Relaxed structures from a DFT study of interstitial Zn in Dy2O3 (Ia-3)

They can include metastable forms and reference structures, such as a clean host or a free molecule. Learned potentials proposed many of the starting structures, and made any amorphous part.

A periodic cell (Dy32O48Zn, charge -2), relaxed in r2SCAN:
81
Lattice="0 0 -10.5989 0 10.5989 0 10.5989 0 0" pbc="T T T"
Dy 5.253 0.005 -10.597
Dy 7.945 2.305 -10.591
Dy 2.659 2.955 -10.597
Dy 0.015 5.237 -10.593
Dy 5.308 5.29 -10.552
O 1.527 6.64 -9.553
O 3.78 1.377 -9.516
O 6.808 3.905 -9.515
O 9.111 9.198 -9.514
O 9.556 1.467 -9.252
O 1.095 3.762 -9.219
O 6.34 6.792 -9.197
O 4.219 9.096 -9.217
O 6.66 1.044 -9.082
O 3.934 4.218 -9.072
O 9.258 6.322 -9.102
O 1.362 9.536 -9.126
Dy 5.308 2.654 -8.261
Dy 0.023 7.927 -8.287
Dy 7.625 5.3 -7.951
Dy 2.974 10.595 -7.956
Dy 8.297 10.584 -7.96
Dy 2.355 5.29 -7.943
Dy 0.016 2.636 -7.64
Dy 5.298 7.955 -7.623
O 1.394 1.074 -6.834
O 9.261 4.243 -6.821
O 3.968 6.346 -6.769
O 6.664 9.562 -6.807
O 4.231 1.526 -6.681
O 1.102 6.788 -6.69
O 9.579 9.091 -6.714
O 6.368 3.823 -6.649
O 9.114 1.376 -6.396
O 1.543 3.914 -6.383
O 6.818 6.69 -6.407
O 3.795 9.241 -6.352
Dy 0.021 10.595 -5.358
Dy 5.31 0.046 -5.308
Dy 2.67 2.336 -5.305
Dy 7.974 2.971 -5.314
Dy 0.066 5.285 -5.306
Dy 2.665 7.605 -5.294
Dy 7.91 8.28 -5.318
Dy 5.408 5.385 -5.207
O 9.315 6.713 -4.445
O 6.811 1.396 -4.273
O 1.513 9.238 -4.273
O 3.843 3.947 -4.248
O 1.062 1.509 -3.954
O 9.586 3.783 -3.951
O 9.19 9.738 -4.011
O 4.208 6.797 -3.902
O 6.154 9.302 -3.872
O 3.923 1.085 -3.807
O 6.712 4.187 -3.797
O 1.419 6.32 -3.805
Dy 5.321 2.644 -2.99
Dy 0.009 7.994 -2.988
Dy 2.327 0.004 -2.669
Dy 8.307 5.264 -2.704
Zn 7.936 7.9 -2.68
Dy 2.992 5.278 -2.639
Dy 7.622 10.577 -2.596
Dy 0.005 2.629 -2.316
Dy 5.295 7.89 -2.314
O 9.217 1.076 -1.502
O 1.397 4.195 -1.499
O 3.897 9.562 -1.497
O 6.341 1.492 -1.357
O 4.264 3.773 -1.353
O 9.761 6.58 -1.429
O 1.099 9.09 -1.396
O 6.739 6.152 -1.3
O 1.489 1.34 -1.056
O 9.114 3.875 -1.033
O 3.806 6.644 -1.03
O 6.603 9.176 -0.848
Dy 10.536 10.514 -0.079
Dy 8.011 7.608 -0.005
Dy 2.654 8.278 -0.01

A periodic cell (Dy32O48Zn, charge +1, atomic moments summing to 0.8 μB), relaxed in r2SCAN:
81
Lattice="0 0 -10.5989 0 10.5989 0 10.5989 0 0" pbc="T T T"
Dy 5.287 -0.001 -10.567
Dy 2.623 8.276 -10.569
O 6.769 3.861 -9.59
O 1.486 6.642 -9.557
O 9.111 9.193 -9.564
O 3.77 1.328 -9.519
O 6.362 6.733 -9.274
O 9.56 1.46 -9.231
O 1.042 3.764 -9.238
O 4.246 9.078 -9.182
O 6.668 1.015 -9.086
O 3.916 4.219 -9.111
O 9.241 6.305 -9.14
O 1.378 9.532 -9.077
Dy 5.288 2.628 -8.318
Dy 10.582 7.914 -8.318
Dy 7.673 5.205 -8.023
Dy 2.296 5.257 -7.968
Dy 8.303 10.569 -7.964
Dy 2.998 10.556 -7.913
Dy 5.363 7.876 -7.685
Dy 0.018 2.597 -7.618
O 1.38 1 -6.769
O 9.247 4.184 -6.815
O 3.915 6.322 -6.809
O 6.686 9.537 -6.796
O 4.228 1.509 -6.68
O 6.349 3.735 -6.688
O 0.979 6.733 -6.7
O 9.577 9.072 -6.678
O 6.967 6.561 -6.492
O 9.094 1.336 -6.349
O 1.494 3.897 -6.349
O 3.881 9.178 -6.171
Dy 5.372 0.188 -5.356
Dy 5.327 5.202 -5.383
Dy 8.017 8.23 -5.352
Dy 2.626 2.303 -5.279
Dy 7.978 2.971 -5.305
Dy 10.567 5.237 -5.306
Dy 2.465 7.555 -5.328
Dy 10.575 10.59 -5.284
Zn 5.212 7.993 -4.959
O 3.807 3.945 -4.26
O 9.098 6.636 -4.257
O 1.449 9.192 -4.261
O 6.84 1.386 -4.219
O 1.043 1.463 -3.919
O 9.55 3.765 -3.923
O 3.949 1.052 -3.811
O 6.661 4.246 -3.832
O 1.332 6.303 -3.814
O 4.118 6.878 -3.834
O 6.245 9.171 -3.842
O 9.177 9.508 -3.811
Dy 5.301 2.655 -2.969
Dy 10.569 7.923 -2.977
Dy 8.278 5.268 -2.654
Dy 2.32 10.563 -2.66
Dy 2.962 5.274 -2.632
Dy 7.604 10.589 -2.613
Dy 10.594 2.614 -2.304
Dy 5.279 7.933 -2.111
O 9.229 1.004 -1.492
O 1.37 4.217 -1.505
O 6.669 6.306 -1.486
O 6.332 1.475 -1.357
O 4.23 3.776 -1.377
O 9.55 6.753 -1.383
O 1.042 9.073 -1.373
O 3.905 9.55 -1.433
O 1.503 1.332 -1.059
O 9.097 3.891 -1.047
O 3.791 6.642 -0.998
O 6.785 9.206 -0.998
Dy 7.956 2.27 0
Dy 2.635 2.946 -0.002
Dy 5.295 5.238 -0.002
Dy 0.005 5.261 -0.018
Dy 7.972 7.566 -0.005
Dy 0.012 10.572 0

A periodic cell (Dy32O48Zn, charge +2), relaxed in HSE06:
81
Lattice="0 0 -10.5989 0 10.5989 0 10.5989 0 0" pbc="T T T"
O 3.808 1.367 -9.572
O 6.787 3.904 -9.572
O 1.479 6.672 -9.562
O 9.065 9.201 -9.529
O 0.999 3.811 -9.238
O 6.306 6.776 -9.236
O 4.258 9.109 -9.236
O 6.652 1.074 -9.138
O 9.729 1.297 -9.133
O 3.894 4.245 -9.119
O 9.184 6.277 -9.134
O 1.338 9.562 -9.08
Dy 5.273 2.678 -8.307
Dy 10.546 7.78 -8.33
Dy 2.306 5.292 -7.956
Dy 7.553 5.294 -7.956
Zn 0.198 10.591 -7.958
Dy 3.12 10.592 -7.957
Dy 8.097 10.592 -7.956
Dy 10.548 2.803 -7.585
Dy 5.274 7.907 -7.609
O 1.336 1.022 -6.833
O 9.184 4.305 -6.781
O 3.896 6.34 -6.796
O 9.726 9.288 -6.782
O 6.652 9.512 -6.775
O 4.257 1.477 -6.679
O 6.304 3.808 -6.68
O 0.998 6.774 -6.677
O 9.056 1.382 -6.386
O 1.479 3.912 -6.352
O 6.786 6.682 -6.342
O 3.808 9.216 -6.343
Dy 2.674 2.325 -5.299
Dy 7.902 2.996 -5.305
Dy 5.279 5.311 -5.293
Dy 10.585 5.294 -5.269
Dy 2.612 7.621 -5.309
Dy 7.945 8.285 -5.305
Dy 5.278 10.581 -5.269
Dy 10.519 0.091 -5.111
O 6.782 1.358 -4.261
O 3.787 3.922 -4.267
O 9.085 6.673 -4.27
O 1.453 9.262 -4.263
O 6.364 9.061 -3.951
O 1.074 1.546 -3.923
O 9.527 3.782 -3.936
O 4.218 6.806 -3.939
O 3.929 1.044 -3.804
O 6.647 4.257 -3.807
O 1.357 6.342 -3.806
O 9.197 9.541 -3.788
Dy 5.289 2.662 -2.988
Dy 10.592 7.913 -3.002
Dy 2.977 5.292 -2.659
Dy 8.264 5.292 -2.659
Dy 2.334 10.592 -2.658
Dy 7.561 10.592 -2.656
Dy 10.592 2.673 -2.314
Dy 5.292 7.923 -2.328
O 9.198 1.044 -1.528
O 1.358 4.243 -1.509
O 6.648 6.329 -1.507
O 3.93 9.54 -1.512
O 6.363 1.526 -1.366
O 4.217 3.78 -1.376
O 9.526 6.801 -1.381
O 1.076 9.037 -1.393
O 1.454 1.322 -1.054
O 3.788 6.663 -1.051
O 6.782 9.227 -1.054
O 9.084 3.912 -1.046
Dy 10.516 10.492 -0.205
Dy 5.281 0.004 -0.048
Dy 7.944 2.297 -0.01
Dy 2.614 2.962 -0.008
Dy 5.278 5.272 -0.022
Dy 10.585 5.29 -0.048
Dy 7.904 7.593 -0.01
Dy 2.674 8.259 -0.016

A periodic cell (Dy32O48Zn, charge +1, net moment 1 μB), relaxed in HSE06:
81
Lattice="0 0 -10.5989 0 10.5989 0 10.5989 0 0" pbc="T T T"
Dy 7.935 2.336 -10.577
Dy 2.666 2.999 -10.559
Dy 5.32 5.292 -10.56
Dy 7.953 7.624 -10.57
Dy 5.299 0.006 -10.538
Dy 0.009 5.334 -10.537
Dy 2.719 8.229 -10.508
Dy 0.082 10.576 -10.497
O 3.808 1.383 -9.519
O 6.811 3.929 -9.514
O 1.52 6.652 -9.481
O 9.128 9.238 -9.545
O 9.558 1.497 -9.245
O 1.05 3.804 -9.2
O 6.347 6.804 -9.191
O 4.29 9.128 -9.162
O 6.675 1.071 -9.075
O 3.94 4.257 -9.063
O 9.224 6.35 -9.064
O 1.387 9.55 -9.03
Dy 0.006 7.923 -8.269
Dy 5.302 2.664 -8.243
Dy 8.268 10.598 -7.957
Dy 3.015 0.015 -7.928
Dy 2.32 5.279 -7.894
Dy 7.607 5.305 -7.912
Dy 10.582 2.671 -7.606
Dy 5.299 7.943 -7.57
O 1.379 1.073 -6.808
O 9.22 4.252 -6.766
O 3.934 6.338 -6.762
O 6.655 9.567 -6.775
O 9.513 9.053 -6.684
O 4.213 1.537 -6.625
O 6.363 3.793 -6.629
O 1.05 6.807 -6.635
O 9.114 1.345 -6.351
O 1.469 3.921 -6.297
O 6.794 6.668 -6.302
O 3.783 9.233 -6.315
Dy 0.062 10.514 -5.488
Dy 5.264 0.016 -5.303
Dy 7.964 2.97 -5.262
Dy 5.3 5.284 -5.273
Dy 10.58 5.327 -5.292
Dy 2.663 7.598 -5.27
Dy 7.912 8.294 -5.283
Dy 2.604 2.302 -5.249
O 6.731 1.391 -4.248
O 3.772 3.924 -4.233
O 9.105 6.718 -4.209
O 1.5 9.216 -4.229
O 0.869 1.409 -3.877
O 9.564 3.847 -3.895
O 4.266 6.791 -3.897
O 6.294 9.114 -3.909
O 9.148 9.655 -3.868
O 3.886 1.055 -3.778
O 6.672 4.255 -3.771
O 1.377 6.323 -3.772
Dy 5.267 2.678 -2.973
Dy 0.047 7.884 -2.931
Zn 10.253 0.098 -2.706
Dy 7.42 0.018 -2.631
Dy 3.017 5.319 -2.614
Dy 8.277 5.328 -2.623
Dy 2.396 10.538 -2.576
Dy 0.033 2.831 -2.259
Dy 5.307 7.924 -2.269
O 9.142 1.176 -1.583
O 6.681 6.347 -1.456
O 1.401 4.323 -1.436
O 3.978 9.535 -1.438
O 6.298 1.511 -1.341
O 4.256 3.813 -1.339
O 9.556 6.802 -1.334
O 1.187 8.939 -1.266
O 1.508 1.379 -1.029
O 9.115 3.968 -1.002
O 3.839 6.657 -1.003
O 6.782 9.231 -1.004

A periodic cell (Dy32O48Zn), relaxed in HSE06:
81
Lattice="0 0 -10.5989 0 10.5989 0 10.5989 0 0" pbc="T T T"
Dy 5.284 0.011 -10.55
Dy 2.615 8.296 -10.548
O 6.74 3.843 -9.646
O 1.48 6.649 -9.563
O 9.101 9.198 -9.576
O 3.765 1.345 -9.532
O 9.557 1.474 -9.256
O 1.039 3.774 -9.267
O 6.337 6.747 -9.3
O 9.263 6.306 -9.186
O 4.262 9.076 -9.177
O 6.671 1.03 -9.089
O 3.905 4.217 -9.114
O 1.359 9.547 -9.083
Dy 5.279 2.63 -8.324
Dy 10.579 7.916 -8.33
Dy 7.721 5.165 -8.101
Dy 2.295 5.273 -7.977
Dy 8.305 10.58 -7.972
Dy 2.989 10.561 -7.914
Dy 0.033 2.596 -7.644
Dy 5.38 7.881 -7.615
O 1.373 1.011 -6.769
O 9.273 4.169 -6.847
O 3.927 6.302 -6.815
O 6.7 9.566 -6.786
O 4.217 1.53 -6.681
O 6.388 3.735 -6.732
O 7.134 6.566 -6.666
O 0.993 6.754 -6.707
O 9.604 9.101 -6.714
O 9.102 1.343 -6.371
O 1.502 3.907 -6.374
O 3.822 9.216 -6.275
Dy 5.366 5.202 -5.437
Dy 8.039 8.165 -5.433
Dy 10.562 0 -5.288
Dy 5.328 0.119 -5.349
Dy 2.628 2.32 -5.29
Dy 7.981 2.965 -5.33
Dy 10.581 5.248 -5.327
Dy 2.53 7.604 -5.34
Zn 5.417 7.829 -4.769
O 6.826 1.389 -4.258
O 3.819 3.987 -4.294
O 9.108 6.625 -4.278
O 1.441 9.212 -4.271
O 1.032 1.48 -3.929
O 9.546 3.771 -3.942
O 6.666 4.235 -3.86
O 3.914 1.09 -3.812
O 1.313 6.3 -3.832
O 9.142 9.495 -3.837
O 3.99 7.012 -3.725
O 6.026 9.324 -3.697
Dy 5.295 2.663 -2.998
Dy 10.566 7.925 -3.007
Dy 2.963 5.307 -2.656
Dy 8.251 5.291 -2.682
Dy 2.317 10.569 -2.669
Dy 7.566 10.583 -2.642
Dy 10.581 2.624 -2.322
Dy 5.234 7.965 -2.047
O 9.222 1.01 -1.519
O 1.366 4.219 -1.538
O 6.651 6.307 -1.49
O 6.319 1.486 -1.374
O 4.222 3.784 -1.402
O 9.538 6.768 -1.41
O 1.027 9.069 -1.382
O 3.868 9.59 -1.382
O 1.492 1.337 -1.07
O 9.082 3.908 -1.064
O 3.749 6.637 -0.951
O 6.791 9.228 -0.963
Dy 0.018 5.279 -0.06
Dy 7.947 2.269 -0.031
Dy 2.636 2.955 -0.027
Dy 5.278 5.251 -0.002
Dy 7.955 7.569 -0.012
Dy 10.594 10.573 -0.024

A periodic cell (Dy32O48Zn, charge -1, net moment 1 μB), relaxed in HSE06:
81
Lattice="0 0 -10.5989 0 10.5989 0 10.5989 0 0" pbc="T T T"
Dy 5.193 0.008 -10.567
Dy 2.676 8.238 -10.578
O 6.822 3.923 -9.575
O 1.502 6.634 -9.558
O 3.76 1.386 -9.525
O 9.078 9.187 -9.455
O 9.548 1.451 -9.327
O 1.099 3.769 -9.258
O 6.357 6.794 -9.271
O 9.24 6.334 -9.166
O 4.238 9.098 -9.21
O 6.656 1.043 -9.108
O 3.959 4.248 -9.143
O 1.333 9.529 -9.139
Dy 5.315 2.654 -8.304
Dy 10.597 7.92 -8.314
Dy 8.284 0 -7.98
Dy 2.346 5.285 -7.987
Dy 7.629 5.321 -8.01
Dy 2.981 10.575 -7.99
Dy 10.593 2.656 -7.699
Dy 5.331 7.938 -7.659
O 1.435 1.135 -6.918
O 9.232 4.248 -6.847
O 3.981 6.316 -6.841
O 6.676 9.544 -6.807
O 4.306 1.458 -6.71
O 6.375 3.791 -6.69
O 1.068 6.787 -6.706
O 9.581 9.08 -6.632
O 9.163 1.363 -6.43
O 1.498 3.956 -6.397
O 6.848 6.687 -6.366
O 3.799 9.199 -6.378
Dy 0.185 10.598 -5.52
Dy 2.713 2.372 -5.38
Dy 7.976 2.914 -5.312
Dy 5.356 5.298 -5.319
Dy 10.598 5.309 -5.349
Dy 2.67 7.557 -5.331
Dy 7.932 8.295 -5.333
Dy 5.28 10.582 -5.319
O 1.544 9.19 -4.37
O 6.742 1.352 -4.266
O 3.845 3.946 -4.299
O 9.118 6.744 -4.266
O 1.162 1.638 -4.07
O 9.561 3.82 -3.986
O 4.269 6.768 -3.955
O 6.353 9.056 -3.914
O 3.93 1.04 -3.839
O 6.696 4.223 -3.839
O 1.391 6.282 -3.839
Dy 5.292 2.644 -3.034
Zn 9.817 10.502 -3.047
Dy 0.034 7.894 -2.904
Dy 3 5.271 -2.675
Dy 8.321 5.268 -2.684
Dy 2.264 10.583 -2.707
Dy 7.318 10.513 -2.485
Dy 0.042 2.66 -2.39
Dy 5.236 7.91 -2.294
O 9.069 9.167 -1.693
O 9.09 1.19 -1.646
O 6.7 6.335 -1.563
O 1.394 4.226 -1.528
O 3.901 9.569 -1.528
O 4.263 3.787 -1.401
O 9.672 6.579 -1.432
O 1.228 8.946 -1.375
O 6.241 1.5 -1.336
O 1.46 1.337 -1.074
O 9.108 3.894 -1.069
O 3.808 6.626 -1.058
O 6.524 9.152 -0.902
Dy 8.075 7.701 -0.204
Dy 10.465 10.411 -0.204
Dy 7.943 2.308 -0.03
Dy 2.649 2.954 -0.044
Dy 0.007 5.232 -0.004
Dy 5.35 5.298 -0.029

A periodic cell (Dy32O48Zn, charge -2), relaxed in HSE06:
81
Lattice="0 0 -10.5989 0 10.5989 0 10.5989 0 0" pbc="T T T"
Dy 5.185 0.012 -10.581
Dy 2.691 8.223 -10.564
O 6.82 3.927 -9.566
O 1.506 6.625 -9.555
O 3.763 1.392 -9.516
O 9.083 9.182 -9.461
O 9.553 1.453 -9.326
O 1.097 3.776 -9.26
O 6.354 6.791 -9.27
O 9.242 6.332 -9.171
O 4.254 9.107 -9.202
O 6.658 1.039 -9.11
O 3.966 4.25 -9.136
O 1.347 9.518 -9.139
Dy 5.321 2.649 -8.305
Dy 0.003 7.929 -8.317
Dy 8.302 0 -7.987
Dy 2.346 5.286 -7.988
Dy 7.633 5.324 -8.006
Dy 2.975 10.571 -7.988
Dy 10.595 2.65 -7.702
Dy 5.343 7.943 -7.652
O 1.429 1.13 -6.914
O 9.233 4.248 -6.843
O 3.986 6.316 -6.842
O 6.686 9.551 -6.807
O 4.319 1.445 -6.72
O 6.372 3.792 -6.686
O 1.063 6.778 -6.708
O 9.597 9.097 -6.647
O 9.155 1.38 -6.439
O 1.503 3.96 -6.408
O 6.852 6.69 -6.369
O 3.806 9.191 -6.385
Dy 0.164 0.029 -5.453
Dy 2.732 2.385 -5.4
Dy 7.974 2.908 -5.305
Dy 0.001 5.299 -5.335
Dy 5.368 5.311 -5.313
Dy 2.662 7.553 -5.334
Dy 7.961 8.323 -5.327
Dy 5.272 10.574 -5.313
O 1.564 9.192 -4.402
O 6.721 1.36 -4.273
O 3.849 3.96 -4.303
O 9.107 6.719 -4.285
O 1.197 1.725 -4.096
O 9.557 3.804 -3.979
O 4.262 6.767 -3.954
O 6.332 9.045 -3.921
O 3.922 1.042 -3.845
O 6.693 4.224 -3.834
O 1.384 6.294 -3.841
Dy 5.281 2.64 -3.036
Zn 9.846 10.513 -3.003
Dy 0.005 7.958 -2.927
Dy 2.984 5.271 -2.677
Dy 8.332 5.261 -2.684
Dy 2.22 10.583 -2.704
Dy 7.318 10.504 -2.5
Dy 0.039 2.594 -2.391
Dy 5.229 7.911 -2.291
O 9.045 9.159 -1.669
O 9.018 1.197 -1.626
O 6.699 6.328 -1.566
O 1.388 4.21 -1.536
O 3.892 9.561 -1.525
O 4.26 3.793 -1.403
O 9.671 6.583 -1.448
O 6.219 1.509 -1.336
O 1.248 8.871 -1.35
O 9.108 3.894 -1.061
O 3.812 6.613 -1.056
O 1.498 1.342 -1.032
O 6.512 9.142 -0.896
Dy 10.474 10.398 -0.261
Dy 8.077 7.702 -0.208
Dy 7.941 2.303 -0.028
Dy 2.649 2.962 -0.041
Dy 0.009 5.235 -0.025
Dy 5.356 5.293 -0.032

A periodic cell (Dy32O48Zn, charge -2), relaxed in HSE06:
81
Lattice="0 0 -10.5989 0 10.5989 0 10.5989 0 0" pbc="T T T"
Dy 5.186 0.011 -10.561
Dy 7.939 2.317 -10.595
Dy 2.666 8.249 -10.59
O 6.803 3.939 -9.555
O 1.501 6.634 -9.576
O 3.745 1.384 -9.521
O 9.073 9.178 -9.462
O 9.547 1.453 -9.306
O 1.094 3.777 -9.27
O 6.355 6.791 -9.266
O 9.243 6.325 -9.169
O 4.237 9.09 -9.211
O 6.642 1.044 -9.098
O 3.949 4.244 -9.146
O 1.337 9.521 -9.143
Dy 5.307 2.657 -8.295
Dy 10.598 7.925 -8.317
Dy 2.344 5.292 -7.997
Dy 7.636 5.318 -7.995
Dy 2.97 10.562 -7.978
Dy 8.287 10.594 -7.984
Dy 0 2.654 -7.706
Dy 5.345 7.936 -7.65
O 1.442 1.145 -6.918
O 9.24 4.24 -6.843
O 3.992 6.306 -6.845
O 6.685 9.544 -6.798
O 4.315 1.44 -6.714
O 6.382 3.775 -6.677
O 1.069 6.788 -6.717
O 9.578 9.095 -6.664
O 9.159 1.369 -6.476
O 1.513 3.961 -6.409
O 6.861 6.688 -6.361
O 3.816 9.188 -6.388
Dy 0.161 0.023 -5.489
Dy 2.735 2.382 -5.393
Dy 8.014 2.869 -5.275
Dy 0.003 5.305 -5.347
Dy 5.38 5.297 -5.315
Dy 2.672 7.558 -5.335
Dy 7.979 8.316 -5.311
Dy 5.285 10.57 -5.31
O 1.609 9.204 -4.37
O 6.711 1.354 -4.262
O 3.857 3.954 -4.299
O 9.107 6.699 -4.284
O 1.249 1.67 -4.056
O 9.576 3.838 -3.979
O 4.275 6.768 -3.957
O 1.399 6.286 -3.859
O 6.363 9.061 -3.903
O 3.95 1.038 -3.835
O 6.702 4.212 -3.831
Zn 9.771 10.527 -3.136
Dy 5.288 2.645 -3.03
Dy 0.025 7.921 -2.928
Dy 2.986 5.267 -2.679
Dy 8.321 5.268 -2.688
Dy 2.267 10.594 -2.719
Dy 7.329 10.535 -2.468
Dy 10.586 2.587 -2.414
Dy 5.236 7.918 -2.297
O 9.055 9.168 -1.684
O 1.378 4.206 -1.55
O 6.687 6.335 -1.566
O 9.068 1.169 -1.503
O 3.9 9.575 -1.525
O 4.252 3.791 -1.398
O 9.656 6.583 -1.441
O 1.221 8.962 -1.389
O 6.23 1.511 -1.322
O 1.448 1.328 -1.07
O 9.091 3.895 -1.068
O 3.8 6.63 -1.063
O 6.516 9.154 -0.893
Dy 8.075 7.702 -0.214
Dy 10.44 10.406 -0.226
Dy 2.629 2.946 -0.058
Dy 0.005 5.229 -0.034
Dy 5.341 5.303 -0.024

A periodic cell (Dy32O48Zn, charge +2), relaxed in DD-RSH-CAM:
81
Lattice="0 0 -10.5989 0 10.5989 0 10.5989 0 0" pbc="T T T"
O 3.809 1.369 -9.568
O 6.789 3.901 -9.571
O 1.477 6.676 -9.558
O 9.065 9.199 -9.523
O 0.998 3.817 -9.238
O 6.307 6.776 -9.233
O 4.256 9.112 -9.232
O 6.657 1.074 -9.139
O 9.729 1.289 -9.128
O 3.896 4.242 -9.12
O 9.185 6.284 -9.133
O 1.327 9.57 -9.072
Dy 5.276 2.678 -8.309
Dy 10.552 7.785 -8.327
Dy 2.31 5.292 -7.958
Dy 7.552 5.292 -7.958
Zn 0.181 10.591 -7.958
Dy 3.113 10.592 -7.958
Dy 8.102 10.593 -7.956
Dy 10.55 2.799 -7.589
Dy 5.274 7.907 -7.605
O 1.326 1.015 -6.842
O 9.185 4.301 -6.781
O 3.895 6.341 -6.795
O 9.729 9.294 -6.788
O 6.656 9.51 -6.777
O 4.255 1.473 -6.682
O 6.307 3.81 -6.68
O 0.999 6.767 -6.676
O 9.063 1.385 -6.392
O 1.476 3.909 -6.358
O 6.79 6.683 -6.345
O 3.809 9.216 -6.346
Dy 2.672 2.322 -5.304
Dy 7.902 2.997 -5.304
Dy 5.279 5.314 -5.293
Dy 10.586 5.289 -5.265
Dy 2.613 7.622 -5.31
Dy 7.944 8.289 -5.301
Dy 5.281 10.576 -5.27
Dy 10.521 0.091 -5.118
O 6.779 1.358 -4.263
O 3.788 3.921 -4.267
O 9.089 6.674 -4.269
O 1.453 9.262 -4.26
O 1.076 1.542 -3.923
O 9.525 3.782 -3.933
O 4.215 6.804 -3.938
O 6.363 9.064 -3.944
O 3.929 1.044 -3.808
O 6.647 4.256 -3.809
O 1.359 6.343 -3.809
O 9.2 9.541 -3.791
Dy 5.289 2.662 -2.99
Dy 10.594 7.913 -3.003
Dy 2.977 5.293 -2.657
Dy 8.262 5.293 -2.657
Dy 2.335 10.592 -2.657
Dy 7.562 10.592 -2.66
Dy 10.591 2.671 -2.313
Dy 5.287 7.922 -2.325
O 9.199 1.042 -1.524
O 1.357 4.241 -1.508
O 6.646 6.33 -1.507
O 3.929 9.541 -1.508
O 6.364 1.52 -1.37
O 4.215 3.781 -1.378
O 9.526 6.803 -1.383
O 1.076 9.042 -1.393
O 1.452 1.324 -1.057
O 6.78 9.228 -1.054
O 9.089 3.911 -1.047
O 3.787 6.664 -1.048
Dy 10.521 10.492 -0.199
Dy 10.586 5.295 -0.05
Dy 5.279 0.008 -0.046
Dy 7.944 2.298 -0.014
Dy 2.612 2.964 -0.005
Dy 5.28 5.272 -0.023
Dy 7.901 7.586 -0.013
Dy 2.672 8.263 -0.012

A periodic cell (Dy32O48Zn, charge +1, net moment 1 μB), relaxed in DD-RSH-CAM:
81
Lattice="0 0 -10.5989 0 10.5989 0 10.5989 0 0" pbc="T T T"
Dy 7.938 2.336 -10.579
Dy 2.667 3 -10.56
Dy 5.319 5.292 -10.559
Dy 7.957 7.625 -10.57
Dy 5.303 0.004 -10.536
Dy 0.008 5.331 -10.534
Dy 2.724 8.224 -10.503
Dy 0.076 10.565 -10.512
O 3.808 1.382 -9.52
O 6.809 3.928 -9.514
O 1.519 6.65 -9.479
O 9.13 9.237 -9.537
O 9.558 1.488 -9.248
O 1.053 3.802 -9.198
O 6.349 6.803 -9.191
O 4.289 9.131 -9.159
O 6.677 1.073 -9.076
O 3.939 4.253 -9.064
O 9.224 6.35 -9.065
O 1.386 9.547 -9.034
Dy 0.007 7.92 -8.27
Dy 5.302 2.664 -8.244
Dy 8.264 10.596 -7.955
Dy 3.015 0.013 -7.928
Dy 2.323 5.279 -7.894
Dy 7.606 5.305 -7.913
Dy 10.577 2.672 -7.607
Dy 5.299 7.942 -7.568
O 1.379 1.077 -6.808
O 9.219 4.253 -6.765
O 3.932 6.34 -6.758
O 6.652 9.568 -6.772
O 9.511 9.053 -6.687
O 4.21 1.535 -6.625
O 6.364 3.794 -6.631
O 1.054 6.808 -6.634
O 9.115 1.345 -6.356
O 1.465 3.92 -6.298
O 6.792 6.669 -6.302
O 3.783 9.234 -6.312
Dy 0.06 10.511 -5.497
Dy 5.266 0.019 -5.298
Dy 7.964 2.972 -5.264
Dy 5.299 5.283 -5.274
Dy 10.579 5.331 -5.293
Dy 2.663 7.598 -5.266
Dy 7.912 8.298 -5.284
Dy 2.598 2.299 -5.249
O 6.733 1.391 -4.245
O 3.771 3.92 -4.229
O 9.107 6.725 -4.203
O 1.487 9.22 -4.222
O 0.855 1.387 -3.862
O 9.563 3.851 -3.897
O 4.265 6.79 -3.894
O 6.298 9.115 -3.905
O 9.161 9.669 -3.874
O 3.88 1.056 -3.775
O 6.673 4.252 -3.772
O 1.375 6.328 -3.771
Dy 5.27 2.676 -2.975
Dy 0.043 7.89 -2.919
Zn 10.252 0.111 -2.718
Dy 7.423 0.015 -2.628
Dy 3.017 5.32 -2.615
Dy 8.275 5.327 -2.623
Dy 2.398 10.531 -2.574
Dy 0.032 2.84 -2.26
Dy 5.307 7.924 -2.267
O 9.151 1.185 -1.599
O 6.683 6.349 -1.455
O 1.404 4.322 -1.432
O 3.979 9.536 -1.436
O 6.302 1.508 -1.341
O 4.255 3.812 -1.343
O 9.556 6.793 -1.333
O 1.206 8.941 -1.269
O 1.498 1.379 -1.045
O 9.116 3.968 -1.004
O 3.841 6.657 -1.006
O 6.78 9.229 -1.005
